Relaxed structures: Ag3In

In Ag3In, every In atom was replaced by Sn, Au or Bi. Each began in the structure of Ag3In, and the atoms and the lattice relaxed within its symmetry.

Ag3Au (Pm-3m), held on the lattice of Ag3In, relaxed in PBE (VASP):
{"group": "Pm-3m", "cell": {"a": 4.237}, "sites": [["Ag", "3c", 0, 0.5, 0.5], ["Au", "1a", 0, 0, 0]]}
